Relaxed structures: LiZn

In LiZn, every Zn atom was replaced by Cu, In or Hg. Each began in the structure of LiZn, and the atoms and the lattice relaxed within its symmetry.

LiCu (R-3m), relaxed in PBEsol (VASP):
{"group": "R-3m", "cell": {"a": 2.567, "c": 12.894}, "sites": [["Cu", "3b", 0, 0, 0.5], ["Li", "3a", 0, 0, 0]]}

LiIn (R-3m), relaxed in PBEsol (VASP):
{"group": "R-3m", "cell": {"a": 3.168, "c": 14.308}, "sites": [["In", "3b", 0, 0, 0.5], ["Li", "3a", 0, 0, 0]]}

LiCu (R-3m), held on the lattice of LiZn, relaxed in PBEsol (VASP):
{"group": "R-3m", "cell": {"a": 2.699, "c": 13.622}, "sites": [["Cu", "3b", 0, 0, 0.5], ["Li", "3a", 0, 0, 0]]}
